Computed properties of HfZnIn2 (P4/mmm)

HfZnIn2 was built from ScZnIn2 (P4/mmm) by replacing Sc by Hf.

Method
The geometry is from r2SCAN (our DFT code, 500 eV cutoff) under symmetry constraints. Single-point runs followed with RPA@r2SCAN (VASP). Values from the hybrid HSE06 (our DFT code) and PBEsol (our DFT code) follow a separate relaxation.

Computing times, on virtual CPUs of a shared AMD EPYC server
Method | k-points | One run
r2SCAN (our DFT code) | 8×8×8 | 32 s on 1 CPU
r2SCAN (GPAW) | 8×8×8 | not given
PBEsol (our DFT code) | 8×8×8 | 20 s on 1 CPU
r2SCAN+rVV10 (VASP) | 8×8×8 | not given
rMS-RPBEl (VASP) | 8×8×8 | not given
HSE06 (our DFT code) | 7×7×7 | 58 s on 2 CPUs
RPA@r2SCAN (VASP) | n/a | not given
One run is the wall time to compute the 4-atom cell from scratch, at fixed geometry with those k-points, plus any analysis of its bands, orbitals and charges, which differs between methods. The RPA's time for a cell covers about twenty starts of its program, on the primitive cell and several k-meshes, which count as one run.

The RPA's numerical error is about 5 meV per atom in a crystal with a clear gap and 15 in one without, or at times three times that, so it doesn't resolve smaller differences. The Fermi velocity is from interpolated bands, which at times puts it 10 to 20% too low. HSE06 tends to make a metal's bands too wide and its moments too large, so a GGA is often nearer to measurement. The density of states is a broadened average over interpolated bands, and can be 20% or more from the value at the Fermi level itself.

Structure
The crystal is tetragonal (P4/mmm). Its primitive cell in POSCAR format:
HfZnIn2
1.0
4.2938 0 0
0 4.2938 0
0 0 4.277
Hf Zn In
1 1 2
Direct
0 0 0
0.5 0.5 0
0 0.5 0.5
0.5 0 0.5

Stability
At 0 K, r2SCAN finds no imaginary vibration at the zone centre.

Properties
Property | Method and value
Formation energy (eV/atom) | r2SCAN gives −0.200, HSE06 gives −0.194, PBEsol gives −0.181, RPA@r2SCAN gives −0.152
Volume per atom (Å³) | r2SCAN gives 19.71, HSE06 gives 19.91, PBEsol gives 19.30
Bulk modulus (GPa) | HSE06 gives 93, PBEsol gives 97
Density of states at E_F (states/eV per atom) | r2SCAN gives 0.28, HSE06 gives 0.27, PBEsol gives 0.32
Shear modulus (GPa) | HSE06 gives 52, PBEsol gives 52
Debye temperature from elasticity (K) | HSE06 gives 281, PBEsol gives 279
Highest phonon at Γ (cm⁻¹) | r2SCAN gives 178, HSE06 gives 178, PBEsol gives 179
Mean Fermi velocity (10⁵ m/s) | r2SCAN gives 8.1, HSE06 gives 8.3, PBEsol gives 7.3

It has no band gap in r2SCAN. It has none in HSE06 either.